Relaxed structures: CoPt

Biaxial strain was applied to CoPt in the (001) plane. Positive strain is tensile. The atoms and the rest of the lattice relaxed, so that the only stress is the imposed one.

CoPt (P4/mmm), spin-polarized, relaxed in PBEsol (Quantum ESPRESSO):
{"group": "P4/mmm", "cell": {"a": 2.655, "c": 3.667}, "sites": [["Co", "1a", 0, 0, 0], ["Pt", "1d", 0.5, 0.5, 0.5]]}

CoPt (P4/mmm), spin-polarized, relaxed in LDA (VASP):
{"group": "P4/mmm", "cell": {"a": 2.642, "c": 3.618}, "sites": [["Co", "1a", 0, 0, 0], ["Pt", "1d", 0.5, 0.5, 0.5]]}

CoPt (P4/mmm), spin-polarized, relaxed in HSE03 (our DFT code):
{"group": "P4/mmm", "cell": {"a": 2.8, "c": 3.62}, "sites": [["Co", "1a", 0, 0, 0], ["Pt", "1d", 0.5, 0.5, 0.5]]}

CoPt (P4/mmm), -0.75% biaxial strain in the (001) plane, spin-polarized, relaxed in PBEsol (Quantum ESPRESSO):
{"group": "P4/mmm", "cell": {"a": 2.635, "c": 3.695}, "sites": [["Co", "1a", 0, 0, 0], ["Pt", "1d", 0.5, 0.5, 0.5]]}

CoPt (P4/mmm), -0.75% biaxial strain in the (001) plane, spin-polarized, relaxed in LDA (VASP):
{"group": "P4/mmm", "cell": {"a": 2.621, "c": 3.647}, "sites": [["Co", "1a", 0, 0, 0], ["Pt", "1d", 0.5, 0.5, 0.5]]}

CoPt (P4/mmm), -0.75% biaxial strain in the (001) plane, spin-polarized, relaxed in r2SCAN (our DFT code):
{"group": "P4/mmm", "cell": {"a": 2.655, "c": 3.757}, "sites": [["Co", "1a", 0, 0, 0], ["Pt", "1d", 0.5, 0.5, 0.5]]}

CoPt (P4/mmm), -0.75% biaxial strain in the (001) plane, spin-polarized, relaxed in OFR2 (VASP):
{"group": "P4/mmm", "cell": {"a": 2.636, "c": 3.722}, "sites": [["Co", "1a", 0, 0, 0], ["Pt", "1d", 0.5, 0.5, 0.5]]}

CoPt (P4/mmm), -0.75% biaxial strain in the (001) plane, spin-polarized, relaxed in HSE03 (our DFT code):
{"group": "P4/mmm", "cell": {"a": 2.779, "c": 3.661}, "sites": [["Co", "1a", 0, 0, 0], ["Pt", "1d", 0.5, 0.5, 0.5]]}

CoPt (P4/mmm), -1.5% biaxial strain in the (001) plane, spin-polarized, relaxed in PBEsol (Quantum ESPRESSO):
{"group": "P4/mmm", "cell": {"a": 2.615, "c": 3.723}, "sites": [["Co", "1a", 0, 0, 0], ["Pt", "1d", 0.5, 0.5, 0.5]]}

CoPt (P4/mmm), -1.5% biaxial strain in the (001) plane, spin-polarized, relaxed in LDA (VASP):
{"group": "P4/mmm", "cell": {"a": 2.602, "c": 3.674}, "sites": [["Co", "1a", 0, 0, 0], ["Pt", "1d", 0.5, 0.5, 0.5]]}

CoPt (P4/mmm), -1.5% biaxial strain in the (001) plane, spin-polarized, relaxed in r2SCAN (our DFT code):
{"group": "P4/mmm", "cell": {"a": 2.635, "c": 3.784}, "sites": [["Co", "1a", 0, 0, 0], ["Pt", "1d", 0.5, 0.5, 0.5]]}

CoPt (P4/mmm), -1.5% biaxial strain in the (001) plane, spin-polarized, relaxed in OFR2 (VASP):
{"group": "P4/mmm", "cell": {"a": 2.616, "c": 3.749}, "sites": [["Co", "1a", 0, 0, 0], ["Pt", "1d", 0.5, 0.5, 0.5]]}

CoPt (P4/mmm), -1.5% biaxial strain in the (001) plane, spin-polarized, relaxed in HSE03 (our DFT code):
{"group": "P4/mmm", "cell": {"a": 2.758, "c": 3.698}, "sites": [["Co", "1a", 0, 0, 0], ["Pt", "1d", 0.5, 0.5, 0.5]]}

CoPt (P4/mmm), -2.25% biaxial strain in the (001) plane, spin-polarized, relaxed in PBEsol (Quantum ESPRESSO):
{"group": "P4/mmm", "cell": {"a": 2.595, "c": 3.75}, "sites": [["Co", "1a", 0, 0, 0], ["Pt", "1d", 0.5, 0.5, 0.5]]}

CoPt (P4/mmm), -2.25% biaxial strain in the (001) plane, spin-polarized, relaxed in LDA (VASP):
{"group": "P4/mmm", "cell": {"a": 2.582, "c": 3.702}, "sites": [["Co", "1a", 0, 0, 0], ["Pt", "1d", 0.5, 0.5, 0.5]]}

CoPt (P4/mmm), -2.25% biaxial strain in the (001) plane, spin-polarized, relaxed in r2SCAN (our DFT code):
{"group": "P4/mmm", "cell": {"a": 2.615, "c": 3.811}, "sites": [["Co", "1a", 0, 0, 0], ["Pt", "1d", 0.5, 0.5, 0.5]]}

CoPt (P4/mmm), -2.25% biaxial strain in the (001) plane, spin-polarized, relaxed in OFR2 (VASP):
{"group": "P4/mmm", "cell": {"a": 2.596, "c": 3.777}, "sites": [["Co", "1a", 0, 0, 0], ["Pt", "1d", 0.5, 0.5, 0.5]]}

CoPt (P4/mmm), -2.25% biaxial strain in the (001) plane, spin-polarized, relaxed in HSE03 (our DFT code):
{"group": "P4/mmm", "cell": {"a": 2.737, "c": 3.734}, "sites": [["Co", "1a", 0, 0, 0], ["Pt", "1d", 0.5, 0.5, 0.5]]}

CoPt (P4/mmm), -2.25% biaxial strain in the (001) plane, other dimensions held, spin-polarized, relaxed in PBEsol (Quantum ESPRESSO):
{"group": "P4/mmm", "cell": {"a": 2.595, "c": 3.667}, "sites": [["Co", "1a", 0, 0, 0], ["Pt", "1d", 0.5, 0.5, 0.5]]}

CoPt (P4/mmm), -2.25% biaxial strain in the (001) plane, other dimensions held, spin-polarized, relaxed in LDA (VASP):
{"group": "P4/mmm", "cell": {"a": 2.582, "c": 3.618}, "sites": [["Co", "1a", 0, 0, 0], ["Pt", "1d", 0.5, 0.5, 0.5]]}

CoPt (P4/mmm), -2.25% biaxial strain in the (001) plane, other dimensions held, spin-polarized, relaxed in r2SCAN (our DFT code):
{"group": "P4/mmm", "cell": {"a": 2.615, "c": 3.73}, "sites": [["Co", "1a", 0, 0, 0], ["Pt", "1d", 0.5, 0.5, 0.5]]}

CoPt (P4/mmm), -2.25% biaxial strain in the (001) plane, other dimensions held, spin-polarized, relaxed in OFR2 (VASP):
{"group": "P4/mmm", "cell": {"a": 2.596, "c": 3.694}, "sites": [["Co", "1a", 0, 0, 0], ["Pt", "1d", 0.5, 0.5, 0.5]]}

CoPt (P4/mmm), -2.25% biaxial strain in the (001) plane, other dimensions held, spin-polarized, relaxed in HSE03 (our DFT code):
{"group": "P4/mmm", "cell": {"a": 2.737, "c": 3.62}, "sites": [["Co", "1a", 0, 0, 0], ["Pt", "1d", 0.5, 0.5, 0.5]]}
